Relaxed structures: Li2KAgF4

In Li2KAgF4, one K atom in 4 was replaced by Mg, Hg or Pb. All runs used one cell of 32 atoms, in which the atoms and the lattice relaxed.

Mg substituting for K in Li2KAgF4 (I-4), 1 in 4, relaxed in PBE (VASP):
{"group": "I-4", "cell": {"a": 7.553, "c": 16.057}, "sites": [["Ag", "8g", 0.228, 0.761, 0.1266], ["F", "8g", 0.0305, 0.21, 0.6647], ["F", "8g", 0.0345, 0.6923, 0.4289], ["F", "8g", 0.0492, 0.7611, 0.9582], ["F", "8g", 0.0532, 0.1868, 0.1919], ["K", "2b", 0, 0, 0.5], ["K", "2c", 0, 0.5, 0.25], ["K", "2d", 0, 0.5, 0.75], ["Li", "4e", 0, 0, 0.2663], ["Li", "4f", 0, 0.5, 0.0061], ["Li", "8g", 0.2405, 0.2493, 0.1204], ["Mg", "2a", 0, 0, 0]]}

Hg substituting for K in Li2KAgF4 (I-4), 1 in 4, spin-polarized, relaxed in PBE (VASP):
{"group": "I-4", "cell": {"a": 7.679, "c": 15.465}, "sites": [["Ag", "8g", 0.2199, 0.7709, 0.1081], ["F", "8g", 0.014, 0.2001, 0.6686], ["F", "8g", 0.0273, 0.6928, 0.4237], ["F", "8g", 0.0461, 0.1935, 0.1879], ["F", "8g", 0.0473, 0.6897, 0.9317], ["Hg", "2a", 0, 0, 0], ["K", "2b", 0, 0, 0.5], ["K", "2c", 0, 0.5, 0.25], ["K", "2d", 0, 0.5, 0.75], ["Li", "4e", 0, 0, 0.261], ["Li", "4f", 0, 0.5, 0.0041], ["Li", "8g", 0.2435, 0.7551, 0.3715]]}
